Cubic MnGa2Al from first principles

This crystal was built from MnPt2Al (Fm-3m) by replacing Pt by Ga.

VASP relaxed the cell in PBE, with PBE PAW potentials (Al, Mn_pv, Ga_d), a 500 eV cutoff, Gaussian smearing of 0.1 eV. That geometry also served for rSCAN (VASP). A copy was also relaxed with the machine-learned potential PET-OMat-S.

Computing times, on virtual CPUs of a shared server
Method | k-points | One run
PBE (VASP) | 11×11×11 | 2.5 min on 1 CPU
rSCAN (VASP) | 11×11×11 | 3.8 min on 1 CPU
PET-OMat-S | n/a | under 1 s on 1 CPU
One run is the wall time to compute the 4-atom cell from scratch, at fixed geometry with those k-points, plus any analysis of its bands, orbitals and charges, which differs between methods.

A machine-learned potential finds that this structure, once disturbed, distorts and gains at least 242 meV per atom. The density of states is a broadened average over interpolated bands, and can be 20% or more from the value at the Fermi level itself. The formation energy's elemental references include antiferromagnetic fcc Mn. The Fermi velocity is from interpolated bands, which at times puts it 10 to 20% too low. Bulk MnGa2Al was computed with parallel spins. At its relaxed geometry under PBE, the lower of two antiparallel starts ends about 70 meV per magnetic atom lower, so the moment, gap and stability given are not the ground state's.

data_MnGa2Al
_symmetry_space_group_name_H-M 'Fm-3m'
_symmetry_Int_Tables_number 225
_cell_length_a 6.413
_cell_length_b 6.413
_cell_length_c 6.413
_cell_angle_alpha 90
_cell_angle_beta 90
_cell_angle_gamma 90
loop_
_atom_site_label
_atom_site_fract_x
_atom_site_fract_y
_atom_site_fract_z
Al1 0 0 0
Mn1 0 0 0.5
Ga1 0.25 0.25 0.25

Formation energy (eV/atom): PBE gives 0.146, PET-OMat-S gives 0.185
Spin moment per atom (μB): PBE gives 0.94, rSCAN gives 1.00
Volume per atom (Å³): PBE gives 16.49, PET-OMat-S gives 16.59
Density of states at E_F (states/eV per atom): PBE gives 0.58, rSCAN gives 0.42
Mean Fermi velocity (10⁵ m/s): PBE gives 6.3, rSCAN gives 8.5

It has no band gap in PBE.

At 0 K, PET-OMat-S finds it unstable against strain. In PBE it is unstable against its elements.